Relaxed structures: Au5Zn3

Hydrostatic pressure was applied to Au5Zn3. The atoms and the lattice relaxed at each pressure.

Au5Zn3 (P4/mmm), relaxed in PBEsol (GPAW):
{"group": "P4/mmm", "cell": {"a": 3.214, "c": 12.296}, "sites": [["Au", "1a", 0, 0, 0], ["Au", "2g", 0, 0, 0.2369], ["Au", "2h", 0.5, 0.5, 0.3829], ["Zn", "1b", 0, 0, 0.5], ["Zn", "2h", 0.5, 0.5, 0.1235]]}

Au5Zn3 (P4/mmm), relaxed in optPBE-vdW (VASP):
{"group": "P4/mmm", "cell": {"a": 3.301, "c": 12.453}, "sites": [["Au", "1a", 0, 0, 0], ["Au", "2g", 0, 0, 0.2372], ["Au", "2h", 0.5, 0.5, 0.3831], ["Zn", "1b", 0, 0, 0.5], ["Zn", "2h", 0.5, 0.5, 0.1249]]}

Au5Zn3 (P4/mmm), relaxed in r2SCAN+D3(BJ)+SOC (our DFT code):
{"group": "P4/mmm", "cell": {"a": 3.21, "c": 12.188}, "sites": [["Au", "1a", 0, 0, 0], ["Au", "2g", 0, 0, 0.2368], ["Au", "2h", 0.5, 0.5, 0.3829], ["Zn", "1b", 0, 0, 0.5], ["Zn", "2h", 0.5, 0.5, 0.1238]]}

Au5Zn3 (P4/mmm), relaxed in HISS (our DFT code):
{"group": "P4/mmm", "cell": {"a": 3.236, "c": 12.346}, "sites": [["Au", "1a", 0, 0, 0], ["Au", "2g", 0, 0, 0.2376], ["Au", "2h", 0.5, 0.5, 0.3825], ["Zn", "1b", 0, 0, 0.5], ["Zn", "2h", 0.5, 0.5, 0.1247]]}

Au5Zn3 (P4/mmm), at 5 GPa, relaxed in r2SCAN (our DFT code):
{"group": "P4/mmm", "cell": {"a": 3.194, "c": 12.226}, "sites": [["Au", "1a", 0, 0, 0], ["Au", "2g", 0, 0, 0.2367], ["Au", "2h", 0.5, 0.5, 0.383], ["Zn", "1b", 0, 0, 0.5], ["Zn", "2h", 0.5, 0.5, 0.1232]]}

Au5Zn3 (P4/mmm), at 5 GPa, relaxed in PBEsol (GPAW):
{"group": "P4/mmm", "cell": {"a": 3.174, "c": 12.22}, "sites": [["Au", "1a", 0, 0, 0], ["Au", "2g", 0, 0, 0.2369], ["Au", "2h", 0.5, 0.5, 0.3828], ["Zn", "1b", 0, 0, 0.5], ["Zn", "2h", 0.5, 0.5, 0.1229]]}

Au5Zn3 (P4/mmm), at 5 GPa, relaxed in optPBE-vdW (VASP):
{"group": "P4/mmm", "cell": {"a": 3.247, "c": 12.364}, "sites": [["Au", "1a", 0, 0, 0], ["Au", "2g", 0, 0, 0.2373], ["Au", "2h", 0.5, 0.5, 0.3828], ["Zn", "1b", 0, 0, 0.5], ["Zn", "2h", 0.5, 0.5, 0.1238]]}

Au5Zn3 (P4/mmm), at 5 GPa, relaxed in r2SCAN+D3(BJ)+SOC (our DFT code):
{"group": "P4/mmm", "cell": {"a": 3.169, "c": 12.125}, "sites": [["Au", "1a", 0, 0, 0], ["Au", "2g", 0, 0, 0.2369], ["Au", "2h", 0.5, 0.5, 0.3827], ["Zn", "1b", 0, 0, 0.5], ["Zn", "2h", 0.5, 0.5, 0.1231]]}

Au5Zn3 (P4/mmm), at 5 GPa, relaxed in HSE06 (our DFT code):
{"group": "P4/mmm", "cell": {"a": 3.206, "c": 12.247}, "sites": [["Au", "1a", 0, 0, 0], ["Au", "2g", 0, 0, 0.2378], ["Au", "2h", 0.5, 0.5, 0.3824], ["Zn", "1b", 0, 0, 0.5], ["Zn", "2h", 0.5, 0.5, 0.1243]]}

Au5Zn3 (P4/mmm), at 5 GPa, relaxed in HISS (our DFT code):
{"group": "P4/mmm", "cell": {"a": 3.195, "c": 12.247}, "sites": [["Au", "1a", 0, 0, 0], ["Au", "2g", 0, 0, 0.2377], ["Au", "2h", 0.5, 0.5, 0.3824], ["Zn", "1b", 0, 0, 0.5], ["Zn", "2h", 0.5, 0.5, 0.1242]]}

Au5Zn3 (P4/mmm), at 10 GPa, relaxed in r2SCAN (our DFT code):
{"group": "P4/mmm", "cell": {"a": 3.158, "c": 12.153}, "sites": [["Au", "1a", 0, 0, 0], ["Au", "2g", 0, 0, 0.2368], ["Au", "2h", 0.5, 0.5, 0.3828], ["Zn", "1b", 0, 0, 0.5], ["Zn", "2h", 0.5, 0.5, 0.1227]]}

Au5Zn3 (P4/mmm), at 10 GPa, relaxed in PBEsol (GPAW):
{"group": "P4/mmm", "cell": {"a": 3.142, "c": 12.15}, "sites": [["Au", "1a", 0, 0, 0], ["Au", "2g", 0, 0, 0.2369], ["Au", "2h", 0.5, 0.5, 0.3827], ["Zn", "1b", 0, 0, 0.5], ["Zn", "2h", 0.5, 0.5, 0.1225]]}

Au5Zn3 (P4/mmm), at 10 GPa, relaxed in optPBE-vdW (VASP):
{"group": "P4/mmm", "cell": {"a": 3.205, "c": 12.279}, "sites": [["Au", "1a", 0, 0, 0], ["Au", "2g", 0, 0, 0.2374], ["Au", "2h", 0.5, 0.5, 0.3827], ["Zn", "1b", 0, 0, 0.5], ["Zn", "2h", 0.5, 0.5, 0.1232]]}

Au5Zn3 (P4/mmm), at 10 GPa, relaxed in r2SCAN+D3(BJ)+SOC (our DFT code):
{"group": "P4/mmm", "cell": {"a": 3.137, "c": 12.059}, "sites": [["Au", "1a", 0, 0, 0], ["Au", "2g", 0, 0, 0.2369], ["Au", "2h", 0.5, 0.5, 0.3826], ["Zn", "1b", 0, 0, 0.5], ["Zn", "2h", 0.5, 0.5, 0.1227]]}

Au5Zn3 (P4/mmm), at 10 GPa, relaxed in HSE06 (our DFT code):
{"group": "P4/mmm", "cell": {"a": 3.171, "c": 12.155}, "sites": [["Au", "1a", 0, 0, 0], ["Au", "2g", 0, 0, 0.2378], ["Au", "2h", 0.5, 0.5, 0.3823], ["Zn", "1b", 0, 0, 0.5], ["Zn", "2h", 0.5, 0.5, 0.1239]]}

Au5Zn3 (P4/mmm), at 10 GPa, relaxed in HISS (our DFT code):
{"group": "P4/mmm", "cell": {"a": 3.161, "c": 12.157}, "sites": [["Au", "1a", 0, 0, 0], ["Au", "2g", 0, 0, 0.2376], ["Au", "2h", 0.5, 0.5, 0.3823], ["Zn", "1b", 0, 0, 0.5], ["Zn", "2h", 0.5, 0.5, 0.1238]]}

Au5Zn3 (P4/mmm), at 20 GPa, relaxed in r2SCAN (our DFT code) (doubtful):
{"group": "P4/mmm", "cell": {"a": 3.077, "c": 12.214}, "sites": [["Au", "1a", 0, 0, 0], ["Au", "2g", 0, 0, 0.237], ["Au", "2h", 0.5, 0.5, 0.3828], ["Zn", "1b", 0, 0, 0.5], ["Zn", "2h", 0.5, 0.5, 0.1216]]}

Au5Zn3 (P4/mmm), at 20 GPa, relaxed in PBEsol (GPAW):
{"group": "P4/mmm", "cell": {"a": 3.062, "c": 12.232}, "sites": [["Au", "1a", 0, 0, 0], ["Au", "2g", 0, 0, 0.237], ["Au", "2h", 0.5, 0.5, 0.3827], ["Zn", "1b", 0, 0, 0.5], ["Zn", "2h", 0.5, 0.5, 0.1214]]}

Au5Zn3 (P4/mmm), at 20 GPa, relaxed in optPBE-vdW (VASP):
{"group": "P4/mmm", "cell": {"a": 3.118, "c": 12.304}, "sites": [["Au", "1a", 0, 0, 0], ["Au", "2g", 0, 0, 0.2375], ["Au", "2h", 0.5, 0.5, 0.3826], ["Zn", "1b", 0, 0, 0.5], ["Zn", "2h", 0.5, 0.5, 0.1219]]}

Au5Zn3 (P4/mmm), at 20 GPa, relaxed in r2SCAN+D3(BJ)+SOC (our DFT code):
{"group": "P4/mmm", "cell": {"a": 3.084, "c": 11.938}, "sites": [["Au", "1a", 0, 0, 0], ["Au", "2g", 0, 0, 0.237], ["Au", "2h", 0.5, 0.5, 0.3825], ["Zn", "1b", 0, 0, 0.5], ["Zn", "2h", 0.5, 0.5, 0.1222]]}

Au5Zn3 (P4/mmm), at 20 GPa, relaxed in HSE06 (our DFT code):
{"group": "P4/mmm", "cell": {"a": 3.116, "c": 11.999}, "sites": [["Au", "1a", 0, 0, 0], ["Au", "2g", 0, 0, 0.2377], ["Au", "2h", 0.5, 0.5, 0.3822], ["Zn", "1b", 0, 0, 0.5], ["Zn", "2h", 0.5, 0.5, 0.1233]]}

Au5Zn3 (P4/mmm), at 20 GPa, relaxed in HISS (our DFT code):
{"group": "P4/mmm", "cell": {"a": 3.107, "c": 12.002}, "sites": [["Au", "1a", 0, 0, 0], ["Au", "2g", 0, 0, 0.2376], ["Au", "2h", 0.5, 0.5, 0.3823], ["Zn", "1b", 0, 0, 0.5], ["Zn", "2h", 0.5, 0.5, 0.1232]]}
